Relaxed structures: TiSiN

Biaxial strain was applied to TiSiN in the (001) plane. Positive strain is tensile. Indices refer to the conventional cell of the ordered crystal (I41md). The atoms and the rest of the lattice relaxed, so that the only stress is the imposed one.

TiSiN (I41md), spin-polarized, unstable to distortion according to a learned potential, relaxed in r2SCAN (VASP) (doubtful):
{"group": "I4_1md", "cell": {"a": 4.25, "c": 7.547}, "sites": [["N", "4a", 0, 0, 0.5105], ["Si", "4a", 0, 0, 0.7567], ["Ti", "4a", 0, 0, 0.2328]]}

TiSiN (I41md), -0.8% biaxial strain in the (001) plane, spin-polarized, relaxed in PBE (VASP):
{"group": "I4_1md", "cell": {"a": 4.205, "c": 7.685}, "sites": [["N", "4a", 0, 0, 0.5097], ["Si", "4a", 0, 0, 0.7552], ["Ti", "4a", 0, 0, 0.2351]]}

TiSiN (I41md), -0.8% biaxial strain in the (001) plane, spin-polarized, relaxed in r2SCAN (VASP) (doubtful):
{"group": "I4_1md", "cell": {"a": 4.216, "c": 7.59}, "sites": [["N", "4a", 0, 0, 0.5106], ["Si", "4a", 0, 0, 0.7561], ["Ti", "4a", 0, 0, 0.2333]]}

TiSiN (I41md), +0.8% biaxial strain in the (001) plane, spin-polarized, relaxed in PBE (VASP):
{"group": "I4_1md", "cell": {"a": 4.273, "c": 7.58}, "sites": [["N", "4a", 0, 0, 0.5091], ["Si", "4a", 0, 0, 0.7568], ["Ti", "4a", 0, 0, 0.2341]]}

TiSiN (I41md), +0.8% biaxial strain in the (001) plane, spin-polarized, relaxed in r2SCAN (VASP):
{"group": "I4_1md", "cell": {"a": 4.284, "c": 7.504}, "sites": [["N", "4a", 0, 0, 0.5104], ["Si", "4a", 0, 0, 0.7573], ["Ti", "4a", 0, 0, 0.2323]]}

TiSiN (I41md), +1.6% biaxial strain in the (001) plane, spin-polarized, relaxed in PBE (VASP):
{"group": "I4_1md", "cell": {"a": 4.306, "c": 7.534}, "sites": [["N", "4a", 0, 0, 0.5089], ["Si", "4a", 0, 0, 0.7575], ["Ti", "4a", 0, 0, 0.2336]]}

TiSiN (I41md), +1.6% biaxial strain in the (001) plane, spin-polarized, relaxed in r2SCAN (VASP):
{"group": "I4_1md", "cell": {"a": 4.318, "c": 7.459}, "sites": [["N", "4a", 0, 0, 0.5103], ["Si", "4a", 0, 0, 0.758], ["Ti", "4a", 0, 0, 0.2317]]}

TiSiN (I41md), +1.6% biaxial strain in the (001) plane, other dimensions held, spin-polarized, relaxed in PBE (VASP):
{"group": "I4_1md", "cell": {"a": 4.306, "c": 7.629}, "sites": [["N", "4a", 0, 0, 0.509], ["Si", "4a", 0, 0, 0.7561], ["Ti", "4a", 0, 0, 0.235]]}

TiSiN (I41md), +1.6% biaxial strain in the (001) plane, other dimensions held, spin-polarized, relaxed in r2SCAN (VASP):
{"group": "I4_1md", "cell": {"a": 4.318, "c": 7.548}, "sites": [["N", "4a", 0, 0, 0.5105], ["Si", "4a", 0, 0, 0.7565], ["Ti", "4a", 0, 0, 0.233]]}
